Orthorhombic PbZnTe2 from first principles

PbZnTe2 was modelled from PbSnS2 (Pmm2; itself made from PbS by substitution) by replacing S by Te, then replacing Sn by Zn.

How was it computed?
VASP relaxed the cell in PBEsol, with PBE PAW potentials (Zn, Te, Pb_d), a 500 eV cutoff, Gaussian smearing of 0.1 eV. A copy was also relaxed with the machine-learned potential PET-MAD-S 1.6.

Computing times, on virtual CPUs of a shared Intel Xeon (Granite Rapids) server
Method | k-points | One run
PBEsol (VASP) | 9×6×9 | not given
r2SCAN+SOC (our DFT code) | 9×6×9 | 6.4 min on 2 CPUs
HSE06+SOC (our DFT code) | 5×4×5 | 4.5 min on 6 CPUs
PET-MAD-S 1.6 | n/a | under 1 s on 1 CPU
One run is the wall time to compute the 4-atom cell from scratch, at fixed geometry with those k-points, plus any analysis of its bands, orbitals and charges, which differs between methods.

A machine-learned potential finds that this structure, once disturbed, distorts and gains at least 77 meV per atom.

Where are the atoms?
data_PbZnTe2
_symmetry_space_group_name_H-M 'Pmm2'
_symmetry_Int_Tables_number 25
_cell_length_a 4.401
_cell_length_b 6.1
_cell_length_c 4.521
_cell_angle_alpha 90
_cell_angle_beta 90
_cell_angle_gamma 90
loop_
_atom_site_label
_atom_site_fract_x
_atom_site_fract_y
_atom_site_fract_z
Te1 0.5 0 0.7158
Te2 0 0.5 0.1845
Zn1 0.5 0.5 0.8625
Pb1 0 0 0.2372

Zn has 4 Te at 2.64 to 3.12 Å.

What is known of its stability?
At 0 K, PBEsol finds it unstable, with imaginary vibration at the zone centre (down to 91i cm⁻¹).

What does the calculation predict?
Property | Method and value
Formation energy (eV/atom) | PBEsol gives −0.169, PET-MAD-S 1.6 gives −0.328
Volume per atom (Å³) | PBEsol gives 30.34, PET-MAD-S 1.6 gives 32.87
Highest TO phonon at Γ (cm⁻¹) | PBEsol gives 171, PET-MAD-S 1.6 gives 196

It has no band gap in PBEsol.